Orthorhombic AuMn2FeO4 from first principles

The starting structure is that of MnNiO2 (P4/mmm), with Ni replaced by equal parts of Au and Fe in one ordered arrangement.

LDA: plane-wave DFT (Quantum ESPRESSO), gave the structure
MACE-MPA-0: machine-learned potential, relaxed for itself

Computing times, on virtual CPUs of a shared server
Method | k-points | One run
LDA (Quantum ESPRESSO) | 12×9×5 | 6 min on 8 CPUs
MACE-MPA-0 | n/a | under 1 s on 1 CPU
One run is the wall time to compute the 8-atom cell from scratch, at fixed geometry with those k-points, plus any analysis of its bands, orbitals and charges, which differs between methods.

A machine-learned potential finds that this structure, once disturbed, distorts and gains at least 58 meV per atom. The density of states is a broadened average over interpolated bands, and can be 20% or more from the value at the Fermi level itself. LDA often misses the gap of magnetic compounds like this one. The formation energy's elemental references include antiferromagnetic fcc Mn. The spins were started parallel, and another order may lie lower.

The crystal is orthorhombic, Pmmm (No. 47), with a = 2.952 Å, b = 4.016 Å, c = 6.989 Å. Its sites are O 2s (1/2, 0, 0.173), 1e (0, 1/2, 0), 1g (0, 1/2, 1/2); Mn 2t (1/2, 1/2, 0.236); Fe 1a (0, 0, 0); Au 1c (0, 0, 1/2).

At 0 K, MACE-MPA-0 finds it unstable, with imaginary vibration at the zone centre (down to 61i cm⁻¹).

Property | Method and value
Formation energy (eV/atom) | LDA gives −0.896
Spin moment per atom (μB) | LDA gives 1.32
Volume per atom (Å³) | LDA gives 10.36, MACE-MPA-0 gives 12.03
Bulk modulus (GPa) | MACE-MPA-0 gives 141
Density of states at E_F (states/eV per atom) | LDA gives 0.81

It has no band gap in LDA, and the states at the Fermi level are mainly Fe d and Mn d.